Relaxed structures: RuRhCo8

A uniaxial stress strained RuRhCo8 along [11-20]. Positive strain is tensile. The atoms and the rest of the lattice relaxed, so that the only stress is the imposed one.

RuRhCo8 (P3m1), -2% uniaxial strain along [11-20], spin-polarized, relaxed in PBE (VASP):
{"group": "Cm", "cell": {"a": 4.486, "b": 2.519, "c": 20.351, "beta": 90.0}, "sites": [["Co", "2a", 0.0031, 0, 0.4496], ["Co", "2a", 0.0034, 0, 0.2547], ["Co", "2a", 0.0044, 0, 0.6446], ["Co", "2a", 0.3304, 0, 0.9522], ["Co", "2a", 0.3306, 0, 0.1576], ["Co", "2a", 0.3307, 0, 0.5466], ["Co", "2a", 0.3311, 0, 0.7412], ["Co", "2a", 0.3312, 0, 0.3518], ["Rh", "2a", 0.0008, 0, 0.8471], ["Ru", "2a", 0.0009, 0, 0.0545]]}

RuRhCo8 (P3m1), -1% uniaxial strain along [11-20], spin-polarized, relaxed in PBE (VASP):
{"group": "Cm", "cell": {"a": 4.469, "b": 2.545, "c": 20.312, "beta": 90.0}, "sites": [["Co", "2a", 0.0016, 0, 0.4496], ["Co", "2a", 0.0018, 0, 0.2547], ["Co", "2a", 0.0024, 0, 0.6447], ["Co", "2a", 0.3318, 0, 0.9522], ["Co", "2a", 0.3319, 0, 0.1575], ["Co", "2a", 0.332, 0, 0.5466], ["Co", "2a", 0.3322, 0, 0.7413], ["Co", "2a", 0.3323, 0, 0.3518], ["Rh", "2a", 0.0004, 0, 0.8471], ["Ru", "2a", 0.0003, 0, 0.0545]]}

RuRhCo8 (P3m1), +1% uniaxial strain along [11-20], spin-polarized, relaxed in PBE (VASP):
{"group": "Cm", "cell": {"a": 4.436, "b": 2.597, "c": 20.234, "beta": 90.0}, "sites": [["Co", "2a", 0.0018, 0, 0.5504], ["Co", "2a", 0.0019, 0, 0.7453], ["Co", "2a", 0.0026, 0, 0.3553], ["Co", "2a", 0.165, 0.5, 0.8426], ["Co", "2a", 0.1651, 0.5, 0.0478], ["Co", "2a", 0.1652, 0.5, 0.4534], ["Co", "2a", 0.1654, 0.5, 0.6482], ["Co", "2a", 0.1655, 0.5, 0.2587], ["Rh", "2a", 0.0005, 0, 0.1528], ["Ru", "2a", 0.0003, 0, 0.9455]]}

RuRhCo8 (P3m1), +2% uniaxial strain along [11-20], spin-polarized, relaxed in PBE (VASP):
{"group": "Cm", "cell": {"a": 4.419, "b": 2.622, "c": 20.195, "beta": 90.01}, "sites": [["Co", "2a", 0.0038, 0, 0.7454], ["Co", "2a", 0.0039, 0, 0.5504], ["Co", "2a", 0.0052, 0, 0.3553], ["Co", "2a", 0.1635, 0.5, 0.8426], ["Co", "2a", 0.1635, 0.5, 0.4534], ["Co", "2a", 0.1637, 0.5, 0.0477], ["Co", "2a", 0.1637, 0.5, 0.6482], ["Co", "2a", 0.1642, 0.5, 0.2587], ["Rh", "2a", 0.0012, 0, 0.1528], ["Ru", "2a", 0.0008, 0, 0.9455]]}

RuRhCo8 (P3m1), +2% uniaxial strain along [11-20], other dimensions held, spin-polarized, relaxed in PBE (VASP):
{"group": "Cm", "cell": {"a": 4.453, "b": 2.622, "c": 20.272, "beta": 90.0}, "sites": [["Co", "2a", 0.0028, 0, 0.5504], ["Co", "2a", 0.0028, 0, 0.7454], ["Co", "2a", 0.0037, 0, 0.3552], ["Co", "2a", 0.1643, 0.5, 0.8427], ["Co", "2a", 0.1644, 0.5, 0.0477], ["Co", "2a", 0.1645, 0.5, 0.4534], ["Co", "2a", 0.1647, 0.5, 0.6483], ["Co", "2a", 0.1649, 0.5, 0.2586], ["Rh", "2a", 0.0008, 0, 0.1528], ["Ru", "2a", 0.0005, 0, 0.9456]]}
